Orthorhombic RuMnO4 from first principles

The starting structure is that of RuO2 (P4_2/mnm), with half of the Ru replaced by Mn in one ordered arrangement.

How was it computed?
The geometry is from PBE (VASP, 520 eV cutoff) under symmetry constraints. Values from the machine-learned potential MACE-MPA-0 follow a separate relaxation.

Computing times, on virtual CPUs of a shared server
Method | k-points | One run
PBE (VASP) | 9×9×13 | 1.8 min on 6 CPUs
MACE-MPA-0 | n/a | under 1 s on 1 CPU
One run is the wall time to compute the 6-atom cell from scratch, at fixed geometry with those k-points, plus any analysis of its bands, orbitals and charges, which differs between methods.

PBE often misses the gap of magnetic compounds like this one. Bulk RuMnO4 was computed with parallel spins. At its relaxed geometry under PBE, one antiparallel start ends about 45 meV per magnetic atom higher, and no other order was tried.

Where are the atoms?
The crystal is orthorhombic (Cmmm). Its primitive cell in extended XYZ format, in Å:
6
Lattice="3.1706 -3.2057 0 3.1706 3.2057 0 0 0 2.9821" pbc="T T T"
O 5.122 0 1.491
O 1.219 0 1.491
O 3.171 1.297 0
O 3.171 -1.297 0
Mn 0 0 0
Ru 3.171 0 1.491

What does the calculation predict?
Volume per atom (Å³): MACE-MPA-0 gives 10.96
Bulk modulus (GPa): MACE-MPA-0 gives 104

Local-orbital PBE in the program CP2K has no result, as it didn't converge within the allowed steps.

What is known of its stability?
At 0 K, MACE-MPA-0 finds no imaginary vibration in a supercell of 48 atoms.